Relaxed structures: WMoN2

In WMoN2, every W atom was replaced by Ti or Cr. Each began in the structure of WMoN2, and the atoms and the lattice relaxed within its symmetry.

CrMoN2 (P-3m1), held on the lattice of WMoN2, spin-polarized, relaxed in PBE (VASP):
{"group": "P-3m1", "cell": {"a": 2.856, "c": 5.754}, "sites": [["Cr", "1a", 0, 0, 0], ["Mo", "1b", 0, 0, 0.5], ["N", "2d", "1/3", "2/3", 0.7658]]}
